Monoclinic Pd5Pt3Ge4Si4 from first principles

Pd5Pt3Ge4Si4 was derived from Pt2GeSi (Pm; itself made from PtSi by substitution) by replacing 62.5% of the Pt by Pd in an ordered pattern.

The geometry is from PBEsol (420 eV cutoff) under symmetry constraints. Values from the machine-learned potential PET-OMat-S follow a separate relaxation.

Computing times, on virtual CPUs of a shared Intel Xeon (Granite Rapids) server
Method | k-points | One run
PBEsol | 5×8×3 | 4.3 min on 2 CPUs
r2SCAN | 5×8×3 | 4.7 min on 2 CPUs
PET-OMat-S | n/a | 1.1 s on 1 CPU
One run is the wall time to compute the 16-atom cell from scratch, at fixed geometry with those k-points, plus any analysis of its bands, orbitals and charges, which differs between methods.

The density of states is a broadened average over interpolated bands, and can be 20% or more from the value at the Fermi level itself.

Monoclinic, Pm (No. 6), with a = 5.642 Å, b = 3.575 Å, c = 12.166 Å, β = 90.0°
Si 1a (0.186, 0, 0.2113), 1b (0.819, 1/2, 0.2899), 1a (0.681, 0, 0.5405), 1b (0.818, 1/2, 0.7904)
Ge 1a (0.680, 0, 0.0433), 1b (0.315, 1/2, 0.4587), 1b (0.317, 1/2, 0.9583), 1a (0.184, 0, 0.7084)
Pd 1a (0.504, 0, 0.3452), 1b (0.000, 1/2, 0.1019), 1a (0.515, 0, 0.8423), 1a (0.000, 0, 0.9028), 1b (0.988, 1/2, 0.5920)
Pt 1b (0.493, 1/2, 0.1628), 1a (0.990, 0, 0.3995), 1b (0.510, 1/2, 0.6528)

At 0 K, PET-OMat-S finds no imaginary vibration in a supercell of 64 atoms. Its PBEsol energy of mixing from Pt2GeSi and Pd2GeSi in the Pm structure is −13 meV/atom.

Method | Formation energy (eV/atom) | Volume per atom (Å³) | Bulk modulus (GPa) | Density of states within 0.4 eV of E_F (states/eV per atom)
PBEsol | −0.599 | 15.34 | n/a | 0.27
PET-OMat-S | −0.527 | 15.97 | 139 | n/a

It has no band gap in PBEsol.